Relaxed structures: ZrSSe

In a sheet of ZrSSe, a fraction x of the Se atoms was replaced by Te. Every composition used one cell of 24 atoms with 8 of these sites, and the atoms and the in-plane lattice relaxed.

A sheet of ZrSSe, relaxed in PBEsol (VASP):
24
Lattice="7.3717 6.3887 0 -7.3717 6.3887 0 0 0 16.0538" pbc="T T F"
S 0 2.128 6.515
S -5.529 5.322 6.515
S -1.843 5.322 6.515
S 1.843 5.322 6.515
S 5.529 5.322 6.515
S -3.686 8.517 6.515
S 0 8.517 6.515
S 3.686 8.517 6.515
Zr 0 0 7.906
Zr -1.843 3.195 7.906
Zr 1.843 3.195 7.906
Zr -3.686 6.389 7.906
Zr 0 6.389 7.906
Zr 3.686 6.389 7.906
Zr -1.843 9.583 7.906
Zr 1.843 9.583 7.906
Se -3.686 4.26 9.54
Se 0 4.26 9.54
Se 3.686 4.26 9.54
Se -5.529 7.455 9.54
Se -1.843 7.455 9.54
Se 1.843 7.455 9.54
Se 5.529 7.455 9.54
Se 0 10.649 9.54

A sheet of Zr8S8Te3Se5, relaxed in PBEsol (VASP):
24
Lattice="7.4319 6.4389 0 -7.4319 6.4389 0 0 0 16.0975" pbc="T T F"
S 0.02 2.132 6.507
S -5.581 5.393 6.524
S -1.858 5.377 6.522
S 1.865 5.393 6.524
S 5.574 5.366 6.5
S -3.713 8.559 6.544
S -0.003 8.559 6.544
S 3.696 8.571 6.507
Zr -1.858 3.213 7.871
Zr 1.85 3.245 7.868
Zr -3.717 6.413 7.88
Zr 0.001 6.413 7.88
Zr 3.743 6.427 7.885
Zr 7.405 6.427 7.885
Zr -1.858 9.69 7.882
Zr 1.866 9.684 7.868
Se -3.702 4.262 9.503
Se -0.013 4.262 9.503
Se 3.715 4.295 9.507
Se 5.574 7.537 9.511
Se 0.001 10.734 9.507
Te -5.591 7.528 9.813
Te -1.858 7.526 9.82
Te 1.875 7.528 9.813

A sheet of Zr8S8Te5Se3, relaxed in PBEsol (VASP) (doubtful: the k-mesh, or the interpolation on it, may be too coarse):
24
Lattice="7.378 6.4284 0 -7.378 6.4284 0 0 0 16.1308" pbc="T T F"
S 0.003 2.157 6.476
S -5.534 5.339 6.511
S -1.859 5.324 6.516
S 1.845 5.344 6.541
S 5.548 5.324 6.516
S -3.692 8.585 6.476
S 0.013 8.577 6.492
S 3.676 8.577 6.492
Zr 0.007 0.036 7.864
Zr -1.838 3.181 7.861
Zr 1.845 3.183 7.862
Zr -3.696 6.464 7.864
Zr -0.031 6.452 7.85
Zr 3.72 6.452 7.85
Zr -1.851 9.61 7.861
Zr 1.845 9.642 7.856
Se -5.534 7.489 9.516
Se -1.856 7.489 9.517
Se 5.545 7.489 9.517
Te -3.678 4.314 9.828
Te -0.004 4.299 9.828
Te 3.693 4.299 9.828
Te 1.845 7.487 9.803
Te -0.011 10.742 9.828

A sheet of Zr4S4Te3Se, relaxed in PBEsol (VASP) (doubtful: the k-mesh, or the interpolation on it, may be too coarse):
24
Lattice="7.3976 6.429 0 -7.3976 6.429 0 0 0 16.1475" pbc="T T F"
S 0 2.145 6.532
S -5.564 5.358 6.484
S -1.834 5.358 6.484
S 1.834 5.358 6.484
S 5.564 5.358 6.484
S -3.699 8.539 6.51
S 3.699 8.539 6.51
S 0 8.574 6.532
Zr 0 0 7.846
Zr 0 6.429 7.846
Zr -1.875 3.236 7.853
Zr 1.875 3.236 7.853
Zr -3.699 6.394 7.851
Zr 3.699 6.394 7.851
Zr -1.875 9.665 7.853
Zr 1.875 9.665 7.853
Se -3.699 4.286 9.522
Se 3.699 4.286 9.522
Te 0 4.282 9.805
Te -5.536 7.514 9.817
Te -1.862 7.514 9.817
Te 1.862 7.514 9.817
Te 5.536 7.514 9.817
Te 0 10.711 9.805
